YAuGa (P63/mmc)

This crystal was built from YAuGe (P63mc) by replacing Ge by Ga.

How was it computed?
PBEsol: plane-wave DFT, gave the structure
PET-OMat-S: machine-learned potential, relaxed for itself

Computing times, on virtual CPUs of a shared Intel Xeon (Granite Rapids) server
Method | k-points | One run
PBEsol | 9×9×5 | 37 s on 1 CPU
r2SCAN | 9×9×5 | 2.2 min on 2 CPUs
PET-OMat-S | n/a | under 1 s on 1 CPU
One run is the wall time to compute the 6-atom cell from scratch, at fixed geometry with those k-points, plus any analysis of its bands, orbitals and charges, which differs between methods.

A machine-learned potential finds that this structure, once disturbed, distorts and gains at least 23 meV per atom. The plasma energy is the unscreened one, from the bands' slopes on the Fermi surface, which was sampled on a fine grid of its own, and not on the k-mesh. It is not the plasmon's energy, which is shifted by transitions between bands. Among metals that have been measured, Drude fits to optical data mostly come within 10% of such values for simple and noble metals. They are up to about 40% lower for transition metals and their compounds, and lower still for strongly correlated ones. The mean over directions is a root mean square, and can be far from the value in any one direction: here the values in the basal plane and along c differ by a factor of up to 1.5. Spin-orbit coupling can matter with Au: in tests on metals with 5d elements, it lowered the plasma energy by 5% typically and 17% at most. The product ρλ of resistivity and mean free path follows from the Fermi surface alone, which was sampled on a fine grid of its own, and not on the k-mesh. It assumes one mean free path λ for all electrons, and gives neither ρ nor λ by itself. The smaller it is, the less resistivity a thin film's or wire's surfaces add. As a guide to real films it is rough: among metals that have been measured, fits to resistivity against thickness match it for some, and are larger for most, at times tenfold. The mean over directions is a harmonic one, and can be far from the value in any one direction: here the values in the basal plane and along c differ by a factor of up to 2.7. Spin-orbit coupling can matter with Au: in tests on W and Pt, it raised ρλ by 10 to 25%.

Where are the atoms?
Hexagonal, P63/mmc (No. 194), with a = 4.472 Å, c = 6.984 Å
Ga 2d (2/3, 1/3, 1/4)
Y 2a (0, 0, 0)
Au 2c (1/3, 2/3, 1/4)

What is known of its stability?
At 0 K, PBEsol finds no imaginary vibration at the zone centre, though PET-OMat-S finds it unstable, with imaginary vibration at the zone centre (down to 36i cm⁻¹).

What does the calculation predict?
Method | Formation energy (eV/atom) | Volume per atom (Å³) | Drude plasma energy (mean over directions), in eV | Resistivity times mean free path, ρλ (mean over directions), in 10⁻¹⁶ Ω m²
PBEsol | −0.853 | 20.16 | 5.20 | 13.0
PET-OMat-S | −0.810 | 21.11 | n/a | n/a

It has no band gap in PBEsol.